Relaxed structures: CaLa4Zn5

Films of CaLa4Zn5 with (110) faces were cut to different thicknesses. Each has the bulk's composition, and bare surfaces. The in-plane lattice was held at the bulk's, and all atoms relaxed.

The (110) surface of CaLa4Zn5 (P4/mmm), 5.2 Å film, relaxed in r2SCAN:
20
Lattice="18.6332 0 0 0 5.298 0 0 0 15.6082" pbc="T T F"
La 3.822 2.649 6.314
La 7.432 2.649 6.341
La 11.201 2.649 6.341
La 14.811 2.649 6.314
Ca 0 2.649 6.475
Zn 5.601 0 6.803
Zn 13.032 0 6.803
Zn 2.035 0 6.864
Zn 9.317 0 6.888
Zn 16.598 0 6.864
Zn 2.035 2.649 8.744
Zn 9.317 2.649 8.72
Zn 16.598 2.649 8.744
Zn 5.601 2.649 8.805
Zn 13.032 2.649 8.805
Ca 0 0 9.133
La 3.822 0 9.294
La 7.432 0 9.267
La 11.201 0 9.267
La 14.811 0 9.294

The (110) surface of CaLa4Zn5 (P4/mmm), 5.2 Å film, relaxed in PBEsol:
20
Lattice="18.3254 0 0 0 5.2163 0 0 0 15.6082" pbc="T T F"
La 7.422 2.608 6.234
La 10.904 2.608 6.234
La 3.873 2.608 6.366
La 14.453 2.608 6.366
Ca 0 2.608 6.472
Zn 5.722 0 6.848
Zn 12.603 0 6.848
Zn 2.022 0 6.898
Zn 9.163 0 6.881
Zn 16.303 0 6.898
Zn 2.022 2.608 8.711
Zn 9.163 2.608 8.727
Zn 16.303 2.608 8.711
Zn 5.722 2.608 8.76
Zn 12.603 2.608 8.76
Ca 0 0 9.136
La 3.873 0 9.242
La 14.453 0 9.242
La 7.422 0 9.374
La 10.904 0 9.374

The (110) surface of CaLa4Zn5 (P4/mmm), 7.8 Å film, relaxed in r2SCAN:
30
Lattice="18.6332 0 0 0 5.298 0 0 0 18.2163" pbc="T T F"
Ca 0 2.649 6.524
La 7.477 2.649 6.5
La 11.156 2.649 6.5
Zn 1.877 0 6.599
Zn 5.578 0 6.627
Zn 9.317 0 6.583
Zn 13.055 0 6.627
Zn 16.756 0 6.599
La 3.746 2.649 6.562
La 14.887 2.649 6.562
Ca 0 0 9.108
La 3.627 0 9.108
La 7.434 0 9.108
La 11.199 0 9.108
La 15.006 0 9.108
Zn 1.838 2.649 9.108
Zn 5.634 2.649 9.108
Zn 9.317 2.649 9.108
Zn 12.999 2.649 9.108
Zn 16.795 2.649 9.108
Zn 1.877 0 11.618
Zn 5.578 0 11.59
Zn 9.317 0 11.633
Zn 13.055 0 11.59
Zn 16.756 0 11.618
Ca 0 2.649 11.692
La 3.746 2.649 11.654
La 7.477 2.649 11.716
La 11.156 2.649 11.716
La 14.887 2.649 11.654

The (110) surface of CaLa4Zn5 (P4/mmm), 7.8 Å film, relaxed in PBEsol:
30
Lattice="18.3254 0 0 0 5.2163 0 0 0 18.2163" pbc="T T F"
Ca 0 2.608 6.527
La 7.358 2.608 6.527
La 10.968 2.608 6.527
Zn 1.854 0 6.638
Zn 9.163 0 6.617
Zn 16.472 0 6.638
La 3.695 2.608 6.607
La 14.63 2.608 6.607
Zn 5.497 0 6.651
Zn 12.828 0 6.651
Ca 0 0 9.108
La 3.586 0 9.108
La 7.321 0 9.108
La 11.005 0 9.108
La 14.739 0 9.108
Zn 1.798 2.608 9.108
Zn 5.554 2.608 9.108
Zn 9.163 2.608 9.108
Zn 12.772 2.608 9.108
Zn 16.527 2.608 9.108
Zn 1.854 0 11.579
Zn 5.497 0 11.565
Zn 9.163 0 11.599
Zn 12.828 0 11.565
Zn 16.472 0 11.579
La 3.695 2.608 11.609
La 14.63 2.608 11.609
Ca 0 2.608 11.69
La 7.358 2.608 11.69
La 10.968 2.608 11.69
